Relaxed structures: Ni2B

In Ni2B, one Ni atom in 16 was replaced by Be, Na or Sc. All runs used one cell of 24 atoms, in which the atoms and the lattice relaxed.

Be substituting for Ni in Ni2B (I4/mcm), 1 in 16, relaxed in r2SCAN (our DFT code):
{"group": "Imm2", "cell": {"a": 7.016, "b": 8.349, "c": 6.918}, "sites": [["B", "8e", 0.2426, 0.1285, 0.749], ["B", "8e", 0.2496, 0.124, 0.2493], ["Be", "2b", 0, 0.5, 0.3358], ["Ni", "2a", 0, 0, 0.3257], ["Ni", "2a", 0, 0, 0.6664], ["Ni", "2b", 0, 0.5, 0.6589], ["Ni", "4c", 0.1679, 0.5, 0.0058], ["Ni", "4c", 0.1702, 0, 0.9952], ["Ni", "4d", 0, 0.2528, 0.835], ["Ni", "4d", 0, 0.2629, 0.1761], ["Ni", "8e", 0.1677, 0.2508, 0.499]]}

Be substituting for Ni in Ni2B (I4/mcm), 1 in 16, relaxed in PBEsol (our DFT code):
{"group": "Imm2", "cell": {"a": 7.006, "b": 8.34, "c": 6.905}, "sites": [["B", "8e", 0.2426, 0.1283, 0.749], ["B", "8e", 0.2496, 0.1241, 0.2492], ["Be", "2b", 0, 0.5, 0.3361], ["Ni", "2a", 0, 0, 0.3255], ["Ni", "2a", 0, 0, 0.6661], ["Ni", "2b", 0, 0.5, 0.6587], ["Ni", "4c", 0.1678, 0.5, 0.0056], ["Ni", "4c", 0.17, 0, 0.9953], ["Ni", "4d", 0, 0.2528, 0.8351], ["Ni", "4d", 0, 0.2631, 0.1762], ["Ni", "8e", 0.1676, 0.2508, 0.4991]]}

Be substituting for Ni in Ni2B (I4/mcm), 1 in 16, relaxed in r2SCAN+rVV10 (our DFT code):
{"group": "Imm2", "cell": {"a": 7.002, "b": 8.323, "c": 6.905}, "sites": [["B", "8e", 0.2428, 0.1282, 0.749], ["B", "8e", 0.2496, 0.1241, 0.2493], ["Be", "2b", 0, 0.5, 0.3361], ["Ni", "2a", 0, 0, 0.3261], ["Ni", "2a", 0, 0, 0.666], ["Ni", "2b", 0, 0.5, 0.6586], ["Ni", "4c", 0.1676, 0.5, 0.0054], ["Ni", "4c", 0.1697, 0, 0.9955], ["Ni", "4d", 0, 0.2527, 0.8352], ["Ni", "4d", 0, 0.2627, 0.1758], ["Ni", "8e", 0.1674, 0.2508, 0.499]]}

Na substituting for Ni in Ni2B (I4/mcm), 1 in 16, relaxed in r2SCAN (our DFT code):
{"group": "Imm2", "cell": {"a": 7.112, "b": 8.54, "c": 6.945}, "sites": [["B", "8e", 0.2338, 0.1398, 0.7441], ["B", "8e", 0.2474, 0.122, 0.2453], ["Na", "2b", 0, 0.5, 0.3585], ["Ni", "2a", 0, 0, 0.33], ["Ni", "2a", 0, 0, 0.67], ["Ni", "2b", 0, 0.5, 0.6941], ["Ni", "4c", 0.1673, 0, 0.9945], ["Ni", "4c", 0.1707, 0.5, 0.0135], ["Ni", "4d", 0, 0.2513, 0.1693], ["Ni", "4d", 0, 0.2516, 0.8312], ["Ni", "8e", 0.1708, 0.2472, 0.4933]]}

Na substituting for Ni in Ni2B (I4/mcm), 1 in 16, relaxed in PBEsol (our DFT code):
{"group": "Imm2", "cell": {"a": 7.097, "b": 8.517, "c": 6.936}, "sites": [["B", "8e", 0.2338, 0.1386, 0.7443], ["B", "8e", 0.2474, 0.1222, 0.2457], ["Na", "2b", 0, 0.5, 0.3571], ["Ni", "2a", 0, 0, 0.3298], ["Ni", "2a", 0, 0, 0.6692], ["Ni", "2b", 0, 0.5, 0.6927], ["Ni", "4c", 0.1671, 0, 0.9947], ["Ni", "4c", 0.1704, 0.5, 0.0123], ["Ni", "4d", 0, 0.2513, 0.1692], ["Ni", "4d", 0, 0.2515, 0.8315], ["Ni", "8e", 0.1705, 0.2474, 0.494]]}

Na substituting for Ni in Ni2B (I4/mcm), 1 in 16, relaxed in r2SCAN+rVV10 (our DFT code):
{"group": "Imm2", "cell": {"a": 7.097, "b": 8.506, "c": 6.932}, "sites": [["B", "8e", 0.234, 0.139, 0.7442], ["B", "8e", 0.2474, 0.1221, 0.2455], ["Na", "2b", 0, 0.5, 0.3584], ["Ni", "2a", 0, 0, 0.33], ["Ni", "2a", 0, 0, 0.6691], ["Ni", "2b", 0, 0.5, 0.693], ["Ni", "4c", 0.1669, 0, 0.9944], ["Ni", "4c", 0.1702, 0.5, 0.0127], ["Ni", "4d", 0, 0.2515, 0.8317], ["Ni", "4d", 0, 0.2516, 0.1692], ["Ni", "8e", 0.1704, 0.2473, 0.4936]]}

Sc substituting for Ni in Ni2B (I4/mcm), 1 in 16, relaxed in r2SCAN (our DFT code):
{"group": "Imm2", "cell": {"a": 7.153, "b": 8.572, "c": 6.973}, "sites": [["B", "8e", 0.2306, 0.1423, 0.7432], ["B", "8e", 0.2456, 0.1199, 0.2467], ["Ni", "2a", 0, 0, 0.331], ["Ni", "2a", 0, 0, 0.6698], ["Ni", "2b", 0, 0.5, 0.6949], ["Ni", "4c", 0.1674, 0, 0.9952], ["Ni", "4c", 0.1715, 0.5, 0.0155], ["Ni", "4d", 0, 0.2494, 0.1694], ["Ni", "4d", 0, 0.2529, 0.8311], ["Ni", "8e", 0.1707, 0.2472, 0.4916], ["Sc", "2b", 0, 0.5, 0.3559]]}

Sc substituting for Ni in Ni2B (I4/mcm), 1 in 16, relaxed in PBEsol (our DFT code):
{"group": "Imm2", "cell": {"a": 7.138, "b": 8.547, "c": 6.957}, "sites": [["B", "8e", 0.2309, 0.1406, 0.7435], ["B", "8e", 0.2459, 0.1204, 0.2467], ["Ni", "2a", 0, 0, 0.3302], ["Ni", "2a", 0, 0, 0.6685], ["Ni", "2b", 0, 0.5, 0.6943], ["Ni", "4c", 0.1672, 0, 0.9951], ["Ni", "4c", 0.171, 0.5, 0.0147], ["Ni", "4d", 0, 0.25, 0.1695], ["Ni", "4d", 0, 0.2525, 0.8313], ["Ni", "8e", 0.1705, 0.2474, 0.4922], ["Sc", "2b", 0, 0.5, 0.3561]]}

Sc substituting for Ni in Ni2B (I4/mcm), 1 in 16, relaxed in r2SCAN+rVV10 (our DFT code):
{"group": "Imm2", "cell": {"a": 7.14, "b": 8.541, "c": 6.958}, "sites": [["B", "8e", 0.2306, 0.1415, 0.7433], ["B", "8e", 0.2457, 0.1202, 0.2467], ["Ni", "2a", 0, 0, 0.331], ["Ni", "2a", 0, 0, 0.6688], ["Ni", "2b", 0, 0.5, 0.6944], ["Ni", "4c", 0.1669, 0, 0.9951], ["Ni", "4c", 0.171, 0.5, 0.0149], ["Ni", "4d", 0, 0.2496, 0.1692], ["Ni", "4d", 0, 0.2527, 0.8317], ["Ni", "8e", 0.1703, 0.2472, 0.4919], ["Sc", "2b", 0, 0.5, 0.3563]]}

Sc substituting for Ni in Ni2B (I4/mcm), 1 in 16, relaxed in LDA (CP2K):
{"group": "Imm2", "cell": {"a": 7.065, "b": 8.461, "c": 6.882}, "sites": [["B", "8e", 0.2307, 0.1406, 0.7434], ["B", "8e", 0.2456, 0.1202, 0.2466], ["Ni", "2a", 0, 0, 0.3303], ["Ni", "2a", 0, 0, 0.6676], ["Ni", "2b", 0, 0.5, 0.6943], ["Ni", "4c", 0.1668, 0, 0.9945], ["Ni", "4c", 0.1704, 0.5, 0.0154], ["Ni", "4d", 0, 0.2505, 0.1695], ["Ni", "4d", 0, 0.2524, 0.8318], ["Ni", "8e", 0.1701, 0.2472, 0.4921], ["Sc", "2b", 0, 0.5, 0.3573]]}
